Computed properties of LaYRu6B4 (P6/mmm)

This crystal was built from LaRu3B2 (P6/mmm) by replacing 50% of the La by Y in an ordered pattern.

r2SCAN: meta-GGA DFT (VASP), gave the structure
PBE: plane-wave DFT (VASP), relaxed for itself
MACE-MPA-0: machine-learned potential, relaxed for itself

Computing times, on virtual CPUs of a shared server
Method | k-points | One run
r2SCAN (VASP) | 6×6×5 | not given
r2SCAN (GPAW) | 6×6×5 | 2.4 min on 8 CPUs
PBE (VASP) | 6×6×5 | not given
r2SCAN (Quantum ESPRESSO) | 6×6×5 | not given
MACE-MPA-0 | n/a | under 1 s on 1 CPU
One run is the wall time to compute the 12-atom cell from scratch, at fixed geometry with those k-points, plus any analysis of its bands, orbitals and charges, which differs between methods.

The density of states is a broadened average over interpolated bands, and can be 20% or more from the value at the Fermi level itself. The k-mesh alone can make changes of about 3% in the density of states, so its trend here is hardly resolved.

The crystal is hexagonal (P6/mmm). Its primitive cell in fractional coordinates:
a, b, c = 5.53, 5.53, 6.052 Å; α, β, γ = 90°, 90°, 120°
B 0.6667 0.3333 0
B 0.6667 0.3333 0.5
B 0.3333 0.6667 0
B 0.3333 0.6667 0.5
Ru 0.5 0 0.2469
Ru 0.5 0 0.7531
Ru 0 0.5 0.2469
Ru 0 0.5 0.7531
Ru 0.5 0.5 0.2469
Ru 0.5 0.5 0.7531
Y 0 0 0
La 0 0 0.5

Method | Formation energy (eV/atom) | Volume per atom (Å³) | Bulk modulus (GPa) | Density of states within 0.4 eV of E_F (states/eV per atom)
r2SCAN | −0.470 | 13.36 | n/a | 0.67
PBE | −0.421 | 13.49 | n/a | 0.72
MACE-MPA-0 | −0.429 | 13.68 | 180 | n/a

It has no band gap in r2SCAN, and the states at the Fermi level are mainly Ru d.

At 0 K, MACE-MPA-0 finds it unstable, with imaginary vibration at the zone centre (down to 47i cm⁻¹). Its r2SCAN energy of mixing from LaRu3B2 and YRu3B2 in the P6/mmm structure is +11 meV/atom.